Computed properties of Y2GaSn2Sb (Amm2)

This crystal was built from Y2GaSn2Bi (Amm2; itself made from YAlGe by substitution) by replacing Bi by Sb.

PBE: plane-wave DFT (VASP), gave the structure
PET-OMAD-S: machine-learned potential, relaxed for itself

Computing times, on virtual CPUs of a shared server
Method | k-points | One run
PBE (VASP) | 6×9×9 | 5.5 min on 1 CPU
r2SCAN (VASP) | 6×9×9 | 3.9 min on 6 CPUs
PET-OMAD-S | n/a | under 1 s on 1 CPU
One run is the wall time to compute the 6-atom cell from scratch, at fixed geometry with those k-points, plus any analysis of its bands, orbitals and charges, which differs between methods.

A machine-learned potential finds that this structure, once disturbed, distorts and gains at least 36 meV per atom. The density of states is a broadened average over interpolated bands, and can be 20% or more from the value at the Fermi level itself. The k-mesh alone can make changes of about 3% in the density of states, so its trend here is hardly resolved.

Property | Method and value
Formation energy (eV/atom) | PBE gives −0.563, PET-OMAD-S gives −0.634
Volume per atom (Å³) | PBE gives 25.96, PET-OMAD-S gives 24.64
Bulk modulus (GPa) | PET-OMAD-S gives 64
Density of states at E_F (states/eV per atom) | PBE gives 0.40

It has no band gap in PBE.

At 0 K, PET-OMAD-S finds a vibration that is very soft or unstable.

data_Y2GaSn2Sb
_symmetry_space_group_name_H-M 'Amm2'
_symmetry_Int_Tables_number 38
_cell_length_a 6.421
_cell_length_b 4.397
_cell_length_c 11.034
_cell_angle_alpha 90
_cell_angle_beta 90
_cell_angle_gamma 90
loop_
_atom_site_label
_atom_site_fract_x
_atom_site_fract_y
_atom_site_fract_z
Ga1 0 0 0.3562
Y1 0 0 0.6677
Y2 0.5 0 0.3537
Sn1 0.2286 0 0.9848
Sb1 0.5 0 0.6527